Relaxed structures: SnSi3O8

The Si and Sn atoms of SnSi3O8 were arranged in different patterns on the sites that they share. All patterns used one cell of 24 atoms with 8 of these sites, and the atoms and the lattice relaxed.

SnSi3O8 (Immm), unstable to distortion according to a learned potential, relaxed in PBEsol (VASP):
{"group": "Immm", "cell": {"a": 6.12, "b": 6.248, "c": 11.245}, "sites": [["O", "4e", 0.2205, 0.5, 0.5], ["O", "4f", 0.1879, 0.5, 0], ["O", "8l", 0, 0.1783, 0.3794], ["O", "8l", 0, 0.1885, 0.1292], ["O", "8m", 0.2043, 0.5, 0.231], ["Si", "2a", 0, 0, 0], ["Si", "2c", 0, 0, 0.5], ["Si", "4i", 0, 0, 0.2537], ["Si", "4j", 0, 0.5, 0.119], ["Sn", "4j", 0, 0.5, 0.3688]]}
